Crystal record: Rb2VMo3O12 (C2)

The starting structure is that of Rb2TiW3O12 (C2), with Ti replaced by V, and W replaced by Mo.

VASP relaxed the atoms and the lattice in PBE+U, with PBE PAW potentials (O, V_pv, Rb_sv, Mo_pv), a 520 eV cutoff, Gaussian smearing of 0.05 eV, U = 3.25 eV on V d, U = 4.38 eV on Mo d and 4×4×4 k-points along the computed cell's own vectors. r2SCAN was run once at that geometry, with no U, from the same starting spins. The spins are collinear and spin–orbit coupling is left out, so no moment has an orbital part. An atom's moment is the part within a sphere round it, so the atoms' moments needn't add up to the cell's. In a test, such moments on V to Ni lay typically 0.2 to 0.4 μB from measured ordered moments.

Computing times, on virtual CPUs of a shared server
Method | k-points | Work | Runs | Total CPU time
PBE+U (VASP) | 4×4×4 | 1 cell of 18 atoms, relaxed | 9 | 3.8 h
r2SCAN (VASP) | 4×4×4 | 1 cell of 18 atoms, fixed geometry | 1 | 69 min
A total includes any relaxation, mostly from another method's geometry, and further runs for band edges, spin states, other properties or references, whose cells and meshes can differ.

The PBE+U formation energy is against the pure elements, each relaxed by the same method but with no U on V or Mo. It includes the fitted corrections of Wang et al. (2021) that the Materials Project uses: −0.687 eV for each O, −1.700 eV for each V and −3.202 eV for each Mo. In a test on known compounds, such values lay typically 0.05 eV per atom from measured enthalpies, and over 0.18 in one case of ten. It doesn't show whether the crystal is stable against other compounds.

Net spin moment of the 18-atom cell: PBE+U gives 1.00 μB, r2SCAN gives 1.00 μB
Formation energy: PBE+U gives −2.208 eV/atom
Volume: PBE+U gives 15.46 Å³ per atom

In PBE+U the state given has parallel spins, and a gap at the computed k-points. Its spins started with sizes of 3 μB on V and 1 μB on Mo. The crystal was relaxed from a start with parallel spins. No other order was tried, so the true one is left open. The relaxation kept the symmetry of the atoms and their starting spins. Any distortions of under 0.02 Å were then averaged out.

The crystal is monoclinic, C2 (No. 5), with a = 12.092 Å, b = 7.593 Å, c = 7.168 Å, β = 122.3°. These and the sites are of the conventional cell, and the computed one has 18 atoms.

Element | Site | Position | Spin moment in PBE+U (μB) | Spin moment in r2SCAN (μB)
O | 4c | 0.3223, 0.5084, 0.0590 | 0.00 | 0.00
O | 4c | 0.0601, 0.5169, 0.3149 | −0.01 | −0.01
O | 4c | 0.1246, 0.3348, 0.0537 | −0.02 | −0.02
O | 4c | 0.3633, 0.1839, 0.3108 | 0.00 | 0.00
O | 4c | 0.1280, 0.6986, 0.0602 | −0.01 | −0.01
O | 4c | 0.1265, 0.3134, 0.6797 | 0.00 | 0.00
V | 2a | 0, 0.5182, 0 | 0.98 | 0.92
Rb | 4c | 0.3625, 0.4450, 0.6212 | 0.00 | 0.00
Mo | 4c | 0.2491, 0.2200, 0.0223 | 0.03 | 0.03
Mo | 2b | 0, 0.4637, 1/2 | 0.03 | 0.04